Relaxed structures: InAlSb2

In InAlSb2, one Sb atom in 18 (site 5 of 6) was replaced by Si, Se or Sn. All runs used one cell of 36 atoms, in which the atoms and the lattice relaxed.

Si substituting for Sb (site 5 of 6) in InAlSb2 (P3m1), 1 in 18, relaxed in PBEsol (VASP):
{"group": "P31m", "cell": {"a": 7.73, "c": 21.836}, "sites": [["Al", "3c", 0, 0.3321, 0.4956], ["Al", "3c", 0, 0.333, 0.0086], ["Al", "3c", 0, 0.6882, 0.17], ["In", "1a", 0, 0, 0.3173], ["In", "1a", 0, 0, 0.839], ["In", "2b", "1/3", "2/3", 0.3283], ["In", "2b", "1/3", "2/3", 0.8388], ["In", "3c", 0, 0.6665, 0.6627], ["Sb", "1a", 0, 0, 0.7103], ["Sb", "2b", "1/3", "2/3", 0.1998], ["Sb", "2b", "1/3", "2/3", 0.7103], ["Sb", "3c", 0, 0.3265, 0.3741], ["Sb", "3c", 0, 0.3336, 0.886], ["Sb", "3c", 0, 0.6658, 0.5337], ["Sb", "3c", 0, 0.6668, 0.046], ["Si", "1a", 0, 0, 0.1989]]}

Se substituting for Sb (site 5 of 6) in InAlSb2 (P3m1), 1 in 18, spin-polarized, relaxed in PBEsol (VASP):
{"group": "P31m", "cell": {"a": 7.76, "c": 21.966}, "sites": [["Al", "3c", 0, 0.3318, 0.4975], ["Al", "3c", 0, 0.3349, 0.0059], ["Al", "3c", 0, 0.6742, 0.165], ["In", "1a", 0, 0, 0.3292], ["In", "1a", 0, 0, 0.8387], ["In", "2b", "1/3", "2/3", 0.33], ["In", "2b", "1/3", "2/3", 0.8375], ["In", "3c", 0, 0.6672, 0.6636], ["Sb", "1a", 0, 0, 0.7107], ["Sb", "2b", "1/3", "2/3", 0.202], ["Sb", "2b", "1/3", "2/3", 0.7099], ["Sb", "3c", 0, 0.3336, 0.3758], ["Sb", "3c", 0, 0.3345, 0.8847], ["Sb", "3c", 0, 0.6659, 0.5346], ["Sb", "3c", 0, 0.6693, 0.0437], ["Se", "1a", 0, 0, 0.2002]]}

Sn substituting for Sb (site 5 of 6) in InAlSb2 (P3m1), 1 in 18, relaxed in PBEsol (VASP):
{"group": "P31m", "cell": {"a": 7.774, "c": 21.906}, "sites": [["Al", "3c", 0, 0.3321, 0.0066], ["Al", "3c", 0, 0.3337, 0.4975], ["Al", "3c", 0, 0.6688, 0.1669], ["In", "1a", 0, 0, 0.3254], ["In", "1a", 0, 0, 0.8379], ["In", "2b", "1/3", "2/3", 0.3295], ["In", "2b", "1/3", "2/3", 0.8385], ["In", "3c", 0, 0.6664, 0.6635], ["Sb", "1a", 0, 0, 0.7097], ["Sb", "2b", "1/3", "2/3", 0.2008], ["Sb", "2b", "1/3", "2/3", 0.7102], ["Sb", "3c", 0, 0.3308, 0.3761], ["Sb", "3c", 0, 0.3328, 0.8845], ["Sb", "3c", 0, 0.665, 0.0434], ["Sb", "3c", 0, 0.6669, 0.5348], ["Sn", "1a", 0, 0, 0.1986]]}
